Relaxed structures from a DFT study of B on O's site in HfO2 (Pca21)

They can include metastable forms and reference structures, such as a clean host or a free molecule. Learned potentials proposed many of the starting structures, and made any amorphous part.

A periodic cell (BHf32O63, charge +3), relaxed in DD-RSH-CAM:
96
Lattice="10.4923 0 0 5.2462 -10.0601 0 5.2462 0 -10.1175" pbc="T T T"
Hf 15.913 -8.887 -10.107
Hf 13.265 -1.202 -10.103
Hf 8.029 -1.123 -10.078
O 14.5 -4.873 -8.903
O 9.256 -4.836 -8.855
O 14.534 -9.879 -8.813
O 19.749 -9.885 -8.828
B 12.105 -7.13 -8.776
O 11.854 -5.6 -8.834
O 17.151 -5.203 -8.849
O 11.886 -0.199 -8.845
O 6.609 -0.098 -8.824
O 8.663 -7.286 -8.361
O 16.404 -7.867 -8.317
O 13.523 -7.208 -8.287
O 11.204 -2.992 -8.344
O 5.969 -2.842 -8.321
O 8.574 -2.153 -8.318
O 13.805 -2.196 -8.296
Hf 18.164 -8.909 -7.559
Hf 15.592 -6.177 -7.556
Hf 7.69 -3.836 -7.574
Hf 5.051 -1.191 -7.575
Hf 10.348 -1.241 -7.579
Hf 13.004 -9.045 -7.457
Hf 10.193 -6.158 -7.498
Hf 12.94 -3.861 -7.539
O 14.359 -9.959 -6.278
O 9.076 -9.891 -6.321
O 6.422 -5.221 -6.332
O 11.673 -5.206 -6.321
O 9.023 -4.881 -6.315
O 14.315 -4.879 -6.345
O 6.465 -0.22 -6.312
O 11.693 -0.193 -6.322
O 14.996 -7.259 -5.851
O 7.145 -7.898 -5.772
O 12.393 -7.931 -5.777
O 9.751 -7.234 -5.769
O 7.156 -2.882 -5.76
O 12.404 -2.862 -5.818
O 4.525 -2.192 -5.801
O 9.773 -2.231 -5.814
Hf 10.674 -8.899 -5.051
Hf 13.276 -6.235 -5.065
Hf 13.289 -1.201 -5.074
Hf 15.905 -8.896 -5.032
Hf 8.008 -6.227 -5.005
Hf 5.399 -3.857 -5.049
Hf 10.659 -3.86 -5.032
Hf 8.049 -1.229 -5.003
O 9.272 -9.871 -3.791
O 14.552 -9.894 -3.766
O 6.642 -5.201 -3.807
O 11.919 -5.214 -3.798
O 9.287 -4.879 -3.825
O 14.519 -4.86 -3.812
O 6.661 -0.189 -3.784
O 11.923 -0.204 -3.807
O 11.212 -7.886 -3.273
O 13.856 -7.231 -3.302
O 5.97 -2.841 -3.257
O 11.223 -2.847 -3.267
O 3.36 -2.169 -3.274
O 6.016 -7.888 -3.218
O 8.568 -7.182 -3.169
O 8.623 -2.176 -3.238
Hf 7.76 -8.961 -2.634
Hf 10.393 -6.187 -2.566
Hf 7.693 -3.833 -2.573
Hf 12.948 -8.884 -2.521
Hf 5.069 -6.214 -2.546
Hf 12.966 -3.84 -2.544
Hf 5.091 -1.175 -2.519
Hf 10.35 -1.169 -2.497
O 9.209 -4.705 -1.36
O 6.531 -5.218 -1.288
O 11.753 -5.197 -1.266
O 3.866 -4.838 -1.277
O 6.449 -0.188 -1.253
O 1.22 0.001 -1.268
O 14.303 -9.881 -1.247
O 9.058 -9.836 -1.245
O 4.492 -7.222 -0.79
O 1.911 -2.78 -0.765
O 12.367 -7.871 -0.736
O 9.744 -7.175 -0.736
O 7.163 -2.893 -0.72
O 4.528 -2.16 -0.717
O 9.818 -2.106 -0.679
Hf 8.211 -5.995 -0.177
Hf 5.279 -8.91 0
O 6.978 -7.66 -0.044
Hf 13.284 -6.198 -0.006
Hf 5.371 -3.844 -0.049
Hf 10.729 -3.797 -0.011

A periodic cell (BHf32O63, charge +2, net moment 1 μB), relaxed in DD-RSH-CAM:
96
Lattice="10.4923 0 0 5.2462 -10.0601 0 5.2462 0 -10.1175" pbc="T T T"
Hf 15.923 -8.883 -10.109
Hf 10.65 -3.879 -10.1
Hf 15.929 -3.853 -10.115
Hf 8.066 -1.175 -10.112
O 11.946 -0.188 -8.852
O 6.68 -0.05 -8.894
O 14.575 -9.9 -8.827
O 11.914 -5.245 -8.805
O 17.178 -5.232 -8.844
O 9.286 -4.914 -8.84
O 14.533 -4.834 -8.845
O 19.921 -9.569 -8.703
B 9.932 -8.253 -8.276
O 16.477 -7.86 -8.304
O 13.756 -7.229 -8.324
O 11.228 -2.87 -8.326
O 5.972 -2.83 -8.322
O 8.589 -2.185 -8.313
O 13.854 -2.064 -8.337
O 8.768 -7.363 -8.245
Hf 15.554 -6.192 -7.567
Hf 7.693 -3.855 -7.58
Hf 12.984 -3.806 -7.577
Hf 10.322 -1.219 -7.568
Hf 13.013 -8.941 -7.543
Hf 18.049 -8.948 -7.469
Hf 10.395 -6.079 -7.455
Hf 5.116 -1.178 -7.536
O 9.043 -9.897 -6.282
O 14.304 -9.892 -6.302
O 6.458 -5.215 -6.326
O 11.747 -5.131 -6.284
O 9.105 -4.83 -6.333
O 14.332 -4.843 -6.322
O 6.479 -0.189 -6.319
O 11.64 -0.161 -6.309
O 12.359 -7.822 -5.884
O 15.009 -7.216 -5.803
O 7.163 -2.866 -5.791
O 12.406 -2.806 -5.814
O 4.551 -2.185 -5.81
O 9.78 -2.172 -5.769
O 7.137 -7.876 -5.737
O 9.8 -7.099 -5.652
Hf 10.659 -8.849 -5.083
Hf 15.877 -8.872 -4.991
Hf 8.044 -6.19 -5.023
Hf 13.29 -6.194 -5.045
Hf 5.423 -3.857 -5.046
Hf 10.674 -3.821 -5.011
Hf 8.025 -1.199 -5.021
Hf 13.297 -1.183 -5.016
O 9.307 -9.865 -3.782
O 14.528 -9.897 -3.769
O 6.652 -5.217 -3.782
O 11.916 -5.198 -3.779
O 9.278 -4.828 -3.787
O 14.532 -4.846 -3.794
O 6.665 -0.158 -3.8
O 11.921 -0.17 -3.817
O 11.231 -7.874 -3.268
O 13.851 -7.224 -3.301
O 5.987 -2.844 -3.271
O 11.241 -2.847 -3.255
O 3.366 -2.175 -3.258
O 5.956 -7.92 -3.192
O 8.581 -7.183 -3.225
O 8.595 -2.19 -3.24
Hf 7.766 -8.904 -2.556
Hf 12.947 -8.874 -2.524
Hf 5.087 -6.198 -2.535
Hf 10.337 -6.205 -2.528
Hf 7.711 -3.876 -2.527
Hf 12.972 -3.849 -2.515
Hf 5.104 -1.173 -2.523
Hf 10.334 -1.204 -2.536
O 11.736 -5.225 -1.258
O 3.846 -4.85 -1.263
O 9.103 -4.839 -1.26
O 1.298 -0.262 -1.332
O 6.478 -0.184 -1.265
O 9.116 -9.87 -1.249
O 14.346 -9.904 -1.239
O 6.465 -5.213 -1.246
O 4.498 -7.21 -0.793
O 7.169 -7.88 -0.742
O 12.415 -7.884 -0.719
O 9.796 -7.198 -0.712
O 1.932 -2.873 -0.709
O 7.154 -2.868 -0.728
O 4.548 -2.188 -0.727
O 9.79 -2.17 -0.716
Hf 5.472 -8.895 -0.261
Hf 8.056 -6.197 0
Hf 13.281 -6.181 -0.042
Hf 8.001 -1.233 -0.042

A periodic cell (BHf32O63, charge +1), relaxed in DD-RSH-CAM:
96
Lattice="10.4923 0 0 5.2462 -10.0601 0 5.2462 0 -10.1175" pbc="T T T"
Hf 15.929 -8.88 -10.107
Hf 13.287 -6.203 -10.114
Hf 10.642 -3.876 -10.088
Hf 15.925 -3.857 -10.11
O 11.97 -0.171 -8.857
O 6.68 -0.096 -8.882
O 14.574 -9.897 -8.84
O 11.931 -5.22 -8.806
O 17.184 -5.234 -8.843
O 9.296 -4.927 -8.838
O 14.541 -4.845 -8.844
O 19.95 -9.615 -8.697
O 16.489 -7.858 -8.301
O 8.793 -7.366 -8.27
O 13.752 -7.229 -8.312
O 5.972 -2.844 -8.314
O 11.231 -2.85 -8.328
O 8.597 -2.194 -8.32
O 13.86 -2.086 -8.348
B 10.074 -8.318 -8.201
Hf 12.956 -8.933 -7.552
Hf 15.559 -6.197 -7.569
Hf 7.707 -3.861 -7.581
Hf 12.981 -3.812 -7.581
Hf 10.322 -1.198 -7.57
Hf 18.116 -8.928 -7.487
Hf 5.123 -1.171 -7.545
Hf 10.401 -6.162 -7.442
O 9.029 -9.94 -6.269
O 14.298 -9.878 -6.319
O 6.46 -5.219 -6.326
O 11.755 -5.15 -6.286
O 9.109 -4.831 -6.333
O 14.336 -4.841 -6.325
O 6.506 -0.242 -6.301
O 11.649 -0.154 -6.32
O 12.389 -7.838 -5.845
O 15.025 -7.202 -5.795
O 7.179 -2.882 -5.779
O 12.399 -2.818 -5.814
O 4.546 -2.194 -5.804
O 9.783 -2.165 -5.773
O 7.166 -7.879 -5.74
O 9.809 -7.044 -5.569
Hf 10.639 -8.844 -5.157
Hf 5.426 -3.849 -5.051
Hf 15.884 -8.873 -5.016
Hf 8.035 -6.177 -5.014
Hf 13.292 -6.186 -5.045
Hf 10.667 -3.835 -5.026
Hf 8.026 -1.189 -5.026
Hf 13.283 -1.194 -5.013
O 9.293 -9.853 -3.796
O 14.525 -9.886 -3.781
O 6.645 -5.205 -3.777
O 11.909 -5.194 -3.779
O 9.269 -4.809 -3.778
O 14.526 -4.835 -3.796
O 6.653 -0.155 -3.806
O 11.905 -0.171 -3.819
O 11.216 -7.873 -3.27
O 13.841 -7.212 -3.3
O 5.978 -2.836 -3.271
O 11.232 -2.84 -3.263
O 5.954 -7.905 -3.221
O 8.555 -7.163 -3.196
O 3.355 -2.169 -3.249
O 8.585 -2.177 -3.23
Hf 7.752 -8.902 -2.56
Hf 12.925 -8.867 -2.54
Hf 5.079 -6.19 -2.546
Hf 10.326 -6.213 -2.531
Hf 7.704 -3.866 -2.521
Hf 12.958 -3.847 -2.511
Hf 5.096 -1.154 -2.536
Hf 10.33 -1.193 -2.535
O 9.111 -9.863 -1.257
O 11.724 -5.223 -1.257
O 3.835 -4.844 -1.262
O 9.088 -4.839 -1.252
O 1.295 -0.259 -1.326
O 6.466 -0.182 -1.268
O 14.321 -9.909 -1.249
O 6.449 -5.209 -1.244
O 7.163 -7.878 -0.755
O 4.488 -7.205 -0.826
O 12.415 -7.881 -0.724
O 9.796 -7.195 -0.7
O 1.927 -2.872 -0.708
O 7.151 -2.864 -0.727
O 4.548 -2.184 -0.73
O 9.792 -2.175 -0.72
Hf 5.441 -8.865 -0.249
Hf 13.295 -6.188 -0.027
Hf 2.817 -1.17 0
Hf 8.004 -1.232 -0.043

A periodic cell (BHf32O63, net moment 1 μB), relaxed in DD-RSH-CAM:
96
Lattice="10.4923 0 0 5.2462 -10.0601 0 5.2462 0 -10.1175" pbc="T T T"
Hf 15.933 -8.877 -10.098
Hf 13.272 -6.204 -10.106
Hf 18.509 -6.182 -10.109
Hf 15.91 -3.852 -10.105
O 14.6 -9.924 -8.854
O 17.117 -5.189 -8.868
O 9.269 -4.825 -8.861
O 6.709 -0.213 -8.895
O 12.06 -0.095 -8.876
O 11.885 -5.218 -8.838
O 14.5 -4.834 -8.847
O 9.57 -9.455 -8.625
O 11.259 -2.807 -8.373
O 13.871 -2.067 -8.351
O 16.413 -7.88 -8.283
O 13.737 -7.224 -8.298
O 5.961 -2.842 -8.295
O 8.606 -2.192 -8.311
O 8.459 -7.07 -8.243
B 10.565 -8.502 -7.977
Hf 15.54 -6.199 -7.573
Hf 7.69 -3.852 -7.585
Hf 12.958 -3.824 -7.597
Hf 10.342 -1.185 -7.556
Hf 12.936 -8.946 -7.547
Hf 18.189 -8.811 -7.519
Hf 10.282 -6.192 -7.533
Hf 5.146 -1.134 -7.54
O 9.042 -9.931 -6.29
O 14.339 -9.894 -6.301
O 6.442 -5.227 -6.336
O 11.719 -5.198 -6.328
O 9.085 -4.831 -6.33
O 14.314 -4.844 -6.33
O 6.572 -0.359 -6.25
O 11.684 -0.149 -6.339
O 12.451 -7.906 -5.765
O 15.034 -7.193 -5.778
O 12.394 -2.838 -5.83
O 4.544 -2.193 -5.8
O 9.795 -2.185 -5.782
O 7.16 -7.885 -5.721
O 7.198 -2.925 -5.741
O 9.782 -7.09 -5.634
Hf 10.676 -8.868 -5.194
Hf 13.283 -6.199 -5.052
Hf 5.418 -3.853 -5.058
Hf 10.667 -3.873 -5.053
Hf 15.888 -8.889 -5.036
Hf 8.029 -6.178 -5.031
Hf 8.051 -1.209 -5.017
Hf 13.279 -1.185 -5.049
O 9.29 -9.856 -3.82
O 14.531 -9.891 -3.759
O 6.635 -5.221 -3.787
O 11.907 -5.199 -3.797
O 9.271 -4.827 -3.786
O 14.52 -4.845 -3.802
O 6.658 -0.168 -3.788
O 11.905 -0.179 -3.828
O 11.21 -7.874 -3.27
O 13.832 -7.209 -3.269
O 5.967 -2.848 -3.27
O 11.22 -2.844 -3.277
O 3.342 -2.169 -3.265
O 5.943 -7.912 -3.215
O 8.554 -7.165 -3.206
O 8.585 -2.186 -3.207
Hf 7.744 -8.903 -2.574
Hf 5.089 -1.149 -2.56
Hf 12.92 -8.874 -2.53
Hf 5.066 -6.201 -2.539
Hf 10.322 -6.223 -2.524
Hf 7.696 -3.882 -2.536
Hf 12.95 -3.848 -2.522
Hf 10.334 -1.196 -2.523
O 9.103 -9.864 -1.274
O 6.446 -5.214 -1.262
O 11.698 -5.2 -1.273
O 3.828 -4.843 -1.273
O 9.072 -4.843 -1.253
O 1.27 -0.217 -1.329
O 6.453 -0.191 -1.266
O 14.314 -9.894 -1.2
O 7.178 -7.876 -0.759
O 4.51 -7.187 -0.755
O 4.552 -2.188 -0.757
O 12.4 -7.866 -0.734
O 9.792 -7.191 -0.693
O 1.915 -2.86 -0.724
O 7.152 -2.877 -0.749
O 9.791 -2.164 -0.717
Hf 5.466 -8.85 -0.193
Hf 5.391 -3.874 0
Hf 7.99 -1.25 -0.046
Hf 2.836 -1.186 -0.008

A periodic cell (BHf32O63, charge -1), relaxed in DD-RSH-CAM:
96
Lattice="10.4923 0 0 5.2462 -10.0601 0 5.2462 0 -10.1175" pbc="T T T"
Hf 15.942 -8.877 -10.092
Hf 13.273 -6.207 -10.098
Hf 18.502 -6.171 -10.116
Hf 10.641 -3.881 -10.109
Hf 15.908 -3.846 -10.096
O 14.603 -9.937 -8.872
O 17.096 -5.179 -8.881
O 9.258 -4.814 -8.873
O 6.723 -0.284 -8.938
O 12.062 -0.091 -8.875
O 11.886 -5.218 -8.846
O 14.497 -4.839 -8.846
O 9.526 -9.468 -8.649
O 11.263 -2.806 -8.37
O 13.876 -2.079 -8.35
O 16.408 -7.892 -8.277
O 13.735 -7.235 -8.3
O 8.375 -6.999 -8.258
O 5.967 -2.839 -8.291
O 8.621 -2.2 -8.317
B 10.537 -8.51 -7.887
Hf 12.883 -8.976 -7.581
Hf 15.537 -6.211 -7.579
Hf 7.689 -3.855 -7.591
Hf 12.955 -3.831 -7.602
Hf 10.352 -1.171 -7.562
Hf 5.165 -1.079 -7.557
Hf 18.248 -8.786 -7.529
Hf 10.252 -6.254 -7.526
O 9.052 -9.949 -6.287
O 14.36 -9.897 -6.309
O 6.434 -5.232 -6.339
O 11.718 -5.209 -6.336
O 14.31 -4.851 -6.335
O 9.065 -4.833 -6.32
O 11.709 -0.152 -6.344
O 6.613 -0.402 -6.246
O 12.438 -7.908 -5.787
O 15.039 -7.193 -5.772
O 12.396 -2.852 -5.826
O 4.547 -2.194 -5.793
O 9.806 -2.192 -5.787
O 7.187 -7.885 -5.717
O 7.211 -2.942 -5.726
O 9.803 -7.045 -5.546
Hf 10.666 -8.861 -5.224
Hf 15.9 -8.896 -5.055
Hf 13.278 -6.205 -5.066
Hf 10.661 -3.892 -5.068
Hf 5.418 -3.847 -5.066
Hf 13.282 -1.196 -5.057
Hf 8.021 -6.166 -5.018
Hf 8.07 -1.212 -5.023
O 14.537 -9.886 -3.765
O 9.282 -9.847 -3.827
O 6.628 -5.216 -3.78
O 11.902 -5.206 -3.804
O 9.264 -4.812 -3.774
O 14.516 -4.846 -3.809
O 6.659 -0.165 -3.796
O 11.904 -0.183 -3.834
O 11.211 -7.878 -3.255
O 13.826 -7.208 -3.269
O 5.967 -2.846 -3.267
O 11.218 -2.844 -3.285
O 3.341 -2.165 -3.259
O 5.945 -7.907 -3.227
O 8.537 -7.152 -3.173
O 8.585 -2.177 -3.196
Hf 7.735 -8.905 -2.574
Hf 5.096 -1.139 -2.571
Hf 12.92 -8.878 -2.53
Hf 5.062 -6.205 -2.539
Hf 10.316 -6.226 -2.527
Hf 7.695 -3.874 -2.528
Hf 12.945 -3.852 -2.534
Hf 10.338 -1.189 -2.523
O 9.108 -9.866 -1.286
O 6.445 -5.215 -1.263
O 11.693 -5.195 -1.282
O 3.83 -4.843 -1.285
O 1.27 -0.205 -1.337
O 6.457 -0.191 -1.269
O 14.321 -9.89 -1.199
O 9.07 -4.841 -1.247
O 4.572 -2.196 -0.769
O 7.18 -7.884 -0.741
O 12.403 -7.867 -0.734
O 4.519 -7.19 -0.742
O 9.8 -7.189 -0.686
O 1.92 -2.866 -0.736
O 7.167 -2.873 -0.738
O 9.802 -2.159 -0.721
Hf 5.478 -8.857 -0.143
Hf 2.857 -1.202 -0.026
Hf 8.006 -1.242 -0.03

A periodic cell (BHf32O63, charge -2, net moment 1 μB), relaxed in DD-RSH-CAM:
96
Lattice="10.4923 0 0 5.2462 -10.0601 0 5.2462 0 -10.1175" pbc="T T T"
Hf 13.264 -6.223 -10.077
Hf 18.516 -6.19 -10.108
Hf 10.654 -3.854 -10.106
Hf 15.895 -3.848 -10.089
O 14.547 -9.917 -8.896
O 19.705 -9.871 -8.922
O 17.107 -5.196 -8.865
O 9.235 -4.798 -8.88
O 6.699 -0.336 -8.937
O 11.904 -0.175 -8.871
O 11.893 -5.203 -8.833
O 14.51 -4.855 -8.841
O 16.417 -7.912 -8.296
O 13.804 -7.22 -8.291
O 8.416 -7.068 -8.263
O 5.948 -2.852 -8.285
O 11.221 -2.852 -8.318
O 8.611 -2.189 -8.318
O 13.848 -2.168 -8.329
B 10.855 -8.228 -7.864
Hf 12.923 -8.954 -7.576
Hf 18.228 -8.853 -7.607
Hf 15.56 -6.214 -7.579
Hf 7.679 -3.841 -7.589
Hf 12.963 -3.836 -7.581
Hf 10.34 -1.166 -7.593
Hf 5.131 -1.055 -7.616
Hf 10.28 -6.141 -7.523
O 9.084 -9.9 -6.351
O 11.744 -0.176 -6.354
O 14.404 -9.904 -6.325
O 6.444 -5.22 -6.325
O 11.727 -5.21 -6.295
O 9.047 -4.801 -6.292
O 14.329 -4.849 -6.324
O 6.599 -0.378 -6.291
O 7.201 -7.895 -5.767
O 15.071 -7.183 -5.763
O 12.413 -2.854 -5.785
O 4.551 -2.167 -5.788
O 9.812 -2.185 -5.782
O 7.199 -2.917 -5.732
O 12.557 -7.977 -5.635
O 9.8 -7.034 -5.546
Hf 10.708 -8.814 -5.247
Hf 15.925 -8.897 -5.08
Hf 5.423 -3.833 -5.061
Hf 13.309 -1.168 -5.077
Hf 8.017 -6.18 -5.019
Hf 13.302 -6.204 -5.036
Hf 10.666 -3.865 -5.038
Hf 8.069 -1.19 -5.049
O 9.283 -9.839 -3.857
O 14.537 -9.872 -3.81
O 6.643 -5.198 -3.768
O 11.915 -5.201 -3.783
O 9.274 -4.815 -3.759
O 14.534 -4.842 -3.797
O 6.656 -0.174 -3.809
O 11.904 -0.179 -3.833
O 5.954 -7.889 -3.261
O 5.961 -2.84 -3.257
O 11.211 -2.845 -3.255
O 3.336 -2.156 -3.26
O 11.198 -7.873 -3.241
O 8.527 -7.154 -3.168
O 13.833 -7.183 -3.222
O 8.583 -2.174 -3.225
Hf 7.706 -8.896 -2.558
Hf 12.923 -8.878 -2.556
Hf 5.092 -1.126 -2.588
Hf 5.074 -6.208 -2.515
Hf 10.309 -6.22 -2.522
Hf 7.698 -3.851 -2.504
Hf 12.947 -3.846 -2.522
Hf 10.325 -1.158 -2.525
O 9.104 -9.864 -1.307
O 14.308 -9.9 -1.308
O 11.686 -5.204 -1.267
O 3.83 -4.848 -1.279
O 1.255 -0.205 -1.319
O 6.453 -0.18 -1.282
O 6.443 -5.216 -1.246
O 9.06 -4.85 -1.234
O 4.565 -2.184 -0.767
O 7.161 -7.9 -0.721
O 12.404 -7.889 -0.716
O 4.523 -7.199 -0.716
O 9.784 -7.195 -0.695
O 1.92 -2.879 -0.722
O 7.167 -2.868 -0.715
O 9.796 -2.167 -0.729
Hf 5.443 -8.871 -0.003
Hf 10.666 -8.888 0
Hf 2.832 -1.193 -0.041
Hf 8.04 -1.169 -0.009

A periodic cell (BHf32O63, charge -3), relaxed in DD-RSH-CAM:
96
Lattice="10.4923 0 0 5.2462 -10.0601 0 5.2462 0 -10.1175" pbc="T T T"
Hf 15.872 -8.856 -10.106
Hf 18.537 -6.21 -10.114
Hf 15.852 -3.901 -10.104
Hf 10.656 -3.827 -10.099
Hf 12.975 -6.539 -9.706
O 14.514 -9.909 -8.881
O 19.742 -9.86 -8.895
O 9.261 -4.806 -8.869
O 6.62 -0.353 -8.864
O 11.895 -0.164 -8.867
O 17.149 -5.209 -8.848
O 11.925 -4.996 -8.834
O 14.512 -4.891 -8.812
B 11.458 -7.686 -8.535
O 16.519 -7.876 -8.335
O 8.555 -7.155 -8.3
O 5.918 -2.905 -8.25
O 11.222 -2.778 -8.302
O 8.59 -2.18 -8.311
O 13.838 -2.146 -8.313
O 14.073 -7.323 -8.163
Hf 12.901 -8.922 -7.565
Hf 18.23 -8.872 -7.619
Hf 10.342 -6.159 -7.583
Hf 15.628 -6.185 -7.57
Hf 7.697 -3.837 -7.582
Hf 12.99 -3.807 -7.552
Hf 5.098 -1.145 -7.617
Hf 10.328 -1.148 -7.58
O 11.759 -0.185 -6.357
O 9.121 -9.866 -6.348
O 14.401 -9.898 -6.292
O 6.498 -5.196 -6.295
O 11.74 -5.187 -6.295
O 9.069 -4.771 -6.284
O 14.365 -4.822 -6.301
O 6.49 -0.215 -6.299
O 7.197 -7.887 -5.814
O 9.808 -7.155 -5.765
O 7.172 -2.834 -5.773
O 12.417 -2.84 -5.754
O 4.544 -2.175 -5.788
O 9.811 -2.173 -5.767
O 15.095 -7.156 -5.73
O 12.493 -7.946 -5.645
Hf 15.924 -8.888 -5.093
Hf 10.696 -8.841 -5.081
Hf 8.062 -6.19 -5.059
Hf 13.317 -1.162 -5.074
Hf 13.316 -6.198 -5.046
Hf 10.671 -3.867 -5.025
Hf 5.442 -3.838 -5.035
Hf 8.073 -1.171 -5.029
O 9.317 -9.894 -3.834
O 14.555 -9.882 -3.793
O 6.699 -5.201 -3.777
O 11.943 -5.188 -3.781
O 9.305 -4.889 -3.792
O 14.569 -4.851 -3.775
O 6.684 -0.169 -3.78
O 11.912 -0.192 -3.837
O 5.948 -7.883 -3.361
O 8.594 -7.233 -3.313
O 13.814 -7.189 -3.274
O 5.96 -2.827 -3.267
O 3.328 -2.176 -3.257
O 8.589 -2.208 -3.256
O 11.175 -7.879 -3.23
O 11.199 -2.86 -3.227
Hf 7.69 -8.892 -2.59
Hf 12.936 -8.848 -2.525
Hf 5.1 -6.239 -2.512
Hf 7.711 -3.888 -2.46
Hf 12.949 -3.861 -2.505
Hf 5.084 -1.159 -2.533
Hf 10.307 -1.185 -2.503
Hf 10.252 -6.218 -2.437
O 14.237 -9.954 -1.327
O 9.047 -9.871 -1.295
O 6.373 -5.149 -1.259
O 3.81 -4.857 -1.257
O 9.165 -4.731 -1.303
O 1.245 -0.222 -1.305
O 6.402 -0.151 -1.262
O 11.706 -5.248 -1.242
O 7.027 -7.799 -1.038
O 4.393 -7.293 -0.877
O 4.519 -2.17 -0.753
O 12.349 -7.87 -0.734
O 9.668 -7.231 -0.698
O 1.9 -2.888 -0.702
O 7.139 -2.806 -0.747
O 9.796 -2.15 -0.678
Hf 5.46 -8.85 -0.03
Hf 2.777 -1.183 -0.018
Hf 8.02 -1.149 0.001

A periodic cell (BHf32O63, charge +4, net moment 1 μB), relaxed in HSE06:
96
Lattice="10.4923 0 0 5.2462 -10.0601 0 5.2462 0 -10.1175" pbc="T T T"
Hf 15.96 -8.901 -10.088
Hf 15.954 -3.807 -10.092
Hf 8.064 -1.154 -10.082
Hf 13.264 -1.232 -10.111
Hf 13.519 -6.18 -9.962
Hf 18.499 -6.173 -10.048
Hf 10.602 -3.753 -10.027
O 11.319 -7.046 -8.941
O 11.918 -10.028 -8.826
O 14.582 -9.881 -8.818
O 19.794 -9.897 -8.818
O 17.217 -5.185 -8.774
O 9.351 -4.871 -8.798
O 14.623 -4.845 -8.779
O 11.93 -0.209 -8.833
O 16.493 -7.868 -8.316
O 8.647 -7.272 -8.319
O 11.238 -2.905 -8.279
O 6.014 -2.776 -8.325
O 8.622 -2.17 -8.313
O 13.861 -2.158 -8.326
O 13.902 -7.206 -8.241
Hf 10.375 -1.19 -7.553
Hf 13.099 -8.911 -7.511
Hf 18.18 -8.896 -7.549
Hf 15.654 -6.211 -7.473
Hf 7.711 -3.797 -7.52
Hf 13.047 -3.787 -7.517
Hf 5.089 -1.171 -7.518
Hf 10.195 -6.204 -7.403
O 11.71 -5.168 -6.426
O 9.106 -9.856 -6.294
O 14.367 -9.871 -6.3
O 14.342 -4.852 -6.287
O 9.048 -4.843 -6.265
O 6.508 -0.166 -6.316
O 11.722 -0.183 -6.292
O 6.454 -5.187 -6.198
O 12.258 -7.784 -5.983
O 7.124 -7.845 -5.79
O 7.141 -2.826 -5.754
O 4.52 -2.172 -5.786
O 9.773 -2.173 -5.776
O 9.703 -7.213 -5.704
O 14.979 -7.227 -5.745
O 12.405 -2.835 -5.747
Hf 13.241 -6.185 -5.099
Hf 10.67 -3.84 -5.052
Hf 10.655 -8.901 -5.025
Hf 15.923 -8.88 -5.019
Hf 5.406 -3.802 -4.992
Hf 8.039 -1.157 -5.044
Hf 13.28 -1.158 -5.02
Hf 7.986 -6.197 -4.949
O 14.512 -9.864 -3.778
O 9.258 -9.845 -3.765
O 11.883 -5.224 -3.813
O 9.271 -4.818 -3.764
O 14.475 -4.81 -3.806
O 6.636 -0.177 -3.793
O 11.896 -0.176 -3.767
O 6.629 -5.202 -3.599
O 5.966 -7.861 -3.259
O 11.222 -7.867 -3.268
O 13.821 -7.202 -3.282
O 8.59 -2.155 -3.261
O 8.582 -7.188 -3.191
O 11.205 -2.868 -3.246
O 5.971 -2.833 -3.21
O 3.342 -2.167 -3.233
Hf 4.983 -6.183 -2.645
Hf 10.336 -1.192 -2.56
Hf 7.706 -8.876 -2.537
Hf 12.924 -8.887 -2.527
Hf 10.333 -6.179 -2.519
Hf 12.94 -3.852 -2.513
Hf 7.774 -3.775 -2.522
Hf 5.062 -1.15 -2.516
O 14.326 -9.902 -1.26
O 3.85 -4.895 -1.257
O 1.233 -0.237 -1.256
O 6.475 -0.194 -1.254
O 9.063 -9.822 -1.223
O 11.705 -5.209 -1.226
O 9.074 -4.828 -1.226
O 6.338 -5.522 -0.761
O 12.476 -7.873 -0.717
O 7.013 -7.79 -0.742
O 4.66 -7.25 -0.739
O 9.806 -7.207 -0.69
O 7.132 -2.944 -0.72
O 1.95 -2.85 -0.702
O 9.777 -2.174 -0.738
O 4.537 -2.125 -0.701
B 5.957 -6.828 -0.24
Hf 5.334 -9.148 -0.051
